Relaxed structures: SrCaCu2Sb2

In SrCaCu2Sb2, one Cu atom in 8 was replaced by Pt or Pb. All runs used one cell of 24 atoms, in which the atoms and the lattice relaxed.

Pt substituting for Cu in SrCaCu2Sb2 (P-3m1), 1 in 8, relaxed in PBE (VASP):
{"group": "P3m1", "cell": {"a": 9.007, "c": 8.653}, "sites": [["Ca", "1c", "2/3", "1/3", 0.4945], ["Ca", "3d", 0.1624, 0.3247, 0.5032], ["Cu", "1b", "1/3", "2/3", 0.272], ["Cu", "3d", 0.001, 0.5005, 0.7293], ["Cu", "3d", 0.3337, 0.1669, 0.2684], ["Pt", "1a", 0, 0, 0.7343], ["Sb", "1a", 0, 0, 0.2594], ["Sb", "1b", "1/3", "2/3", 0.7377], ["Sb", "3d", 0.0016, 0.5008, 0.2614], ["Sb", "3d", 0.3414, 0.1707, 0.7397], ["Sr", "1c", "2/3", "1/3", 0.0059], ["Sr", "3d", 0.1639, 0.3278, 0.9966]]}

Pb substituting for Cu in SrCaCu2Sb2 (P-3m1), 1 in 8, relaxed in PBE (VASP):
{"group": "P3m1", "cell": {"a": 9.117, "c": 8.781}, "sites": [["Ca", "1a", 0, 0, 0.5288], ["Ca", "3d", 0.5014, 0.0028, 0.5027], ["Cu", "1b", "1/3", "2/3", 0.7274], ["Cu", "3d", 0.1712, 0.3423, 0.2651], ["Cu", "3d", 0.3348, 0.1674, 0.7295], ["Pb", "1c", "2/3", "1/3", 0.2215], ["Sb", "1b", "1/3", "2/3", 0.2595], ["Sb", "1c", "2/3", "1/3", 0.7314], ["Sb", "3d", 0.1677, 0.3355, 0.7437], ["Sb", "3d", 0.298, 0.149, 0.2795], ["Sr", "1a", 0, 0, 0.9924], ["Sr", "3d", 0.0046, 0.5023, 0.9924]]}
